Crystal record: Sc4In2SbAs (P4/mmm)

This crystal was modelled from Li2InSb (P4/mmm; itself made from LiPb by substitution) by making a 1 + 1 superlattice of Sb and As (110) planes (on the ordered crystal's own axes), then replacing Li by Sc.

Method
Structure relaxed by PBEsol in the program GPAW. Also run on that structure: LAK (VASP).

Computing times, on virtual CPUs of a shared server
Method | k-points | One run
PBEsol (GPAW) | 8×8×5 | 2.9 min on 4 CPUs
LAK (VASP) | 8×8×5 | not given
One run is the wall time to compute the 8-atom cell from scratch, at fixed geometry with those k-points, plus any analysis of its bands, orbitals and charges, which differs between methods.

A machine-learned potential finds that this structure, once disturbed, distorts and gains at least 119 meV per atom. The density of states is a broadened average over interpolated bands, and can be 20% or more from the value at the Fermi level itself.

Properties
Formation energy (eV/atom): PBEsol gives −0.645
Volume per atom (Å³): PBEsol gives 21.08
Density of states at E_F (states/eV per atom): PBEsol gives 0.88, LAK gives 0.76

It has no band gap in PBEsol, and the states at the Fermi level are mainly Sc d. Local-orbital revPBE in the program SIESTA disagrees on the volume per atom, giving 23.00 Å³. The machine-learned potential SevenNet-0 has no result, as it relaxes the parent to another structure.

Structure
data_Sc4In2SbAs
_symmetry_space_group_name_H-M 'P4/mmm'
_symmetry_Int_Tables_number 123
_cell_length_a 5.119
_cell_length_b 5.119
_cell_length_c 6.438
_cell_angle_alpha 90
_cell_angle_beta 90
_cell_angle_gamma 90
loop_
_atom_site_label
_atom_site_fract_x
_atom_site_fract_y
_atom_site_fract_z
Sc1 0 0.5 0.2671
In1 0.5 0.5 0
In2 0 0 0
As1 0.5 0.5 0.5
Sb1 0 0 0.5